Relaxed structures: GeSiN2O

One point defect at a time was put into GeSiN2O: N vacancy (next to 1 Ge and 2 Si); O vacancy. The perfect cell has 30 atoms. Its lattice was held, and the atoms relaxed.

A neutral N vacancy (next to 1 Ge and 2 Si) in GeSiN2O (P21), 30-atom cell, spin-polarized, relaxed in PBEsol (VASP):
29
Lattice="-2.4092 4.9869 4.8016 -5.3894 -4.9869 0.0076 2.9802 -4.9869 4.7939" pbc="T T T"
O -4.776 -4.058 1.137
Si -0.912 1.282 1.601
Si -1.005 -3.428 1.659
N -1.13 -4.407 3.118
N -1.107 0.475 3.146
Si -1.496 -6.098 3.187
Si -1.466 -1.237 3.275
O -3.049 -6.41 3.617
O -3.033 -1.478 3.661
N -5.785 -1.827 4.336
N -0.443 -6.824 4.351
N -0.386 -1.892 4.447
Ge -0.567 -3.7 4.715
Ge -6.031 1.372 4.678
Ge -0.624 1.385 4.698
Ge 1.26 -6.271 4.882
Ge -4.182 -6.127 4.935
Ge -4.222 -1.076 4.935
N 0.993 -4.452 5.272
N -4.455 -4.355 5.295
N -4.437 0.715 5.303
O -1.82 -3.993 5.917
O -1.863 1.346 5.967
Si -3.334 -3.618 6.393
N -3.602 -6.976 6.455
N -3.679 -1.923 6.467
N -3.518 -4.434 7.908
Si -3.871 -6.127 7.952
O -0.058 -1.417 8.263

A neutral O vacancy in GeSiN2O (P21), 30-atom cell, relaxed in PBEsol (VASP):
29
Lattice="-2.4092 4.9869 4.8016 -5.3894 -4.9869 0.0076 2.9802 -4.9869 4.7939" pbc="T T T"
Ge -3.902 -3.636 0.097
Si -0.792 1.364 1.487
N -1.263 -1.949 1.679
N -0.893 0.535 3.019
N -1.084 -4.435 3.133
Si -1.475 -6.122 3.213
Si -1.44 -1.114 3.187
O -3.035 -6.424 3.626
O -2.998 -1.274 3.668
N -0.465 -6.857 4.404
N -5.784 -1.848 4.357
N -0.393 -1.844 4.366
Ge -0.577 -3.628 4.703
Ge -0.578 1.362 4.652
Ge 1.156 -6.18 4.89
Ge -4.193 -6.099 4.915
Ge -4.228 -1.076 4.939
N 1.044 -4.364 5.205
N -4.406 -4.332 5.291
N -4.606 0.654 5.369
O -1.918 0.964 5.739
O -1.784 -3.972 5.953
Si -3.384 1.34 6.385
N -3.616 -6.932 6.458
Si -3.313 -3.625 6.454
N -3.661 -1.927 6.481
Si -3.892 -6.13 7.999
N -3.579 -4.432 7.974
O -0.032 -1.534 8.448
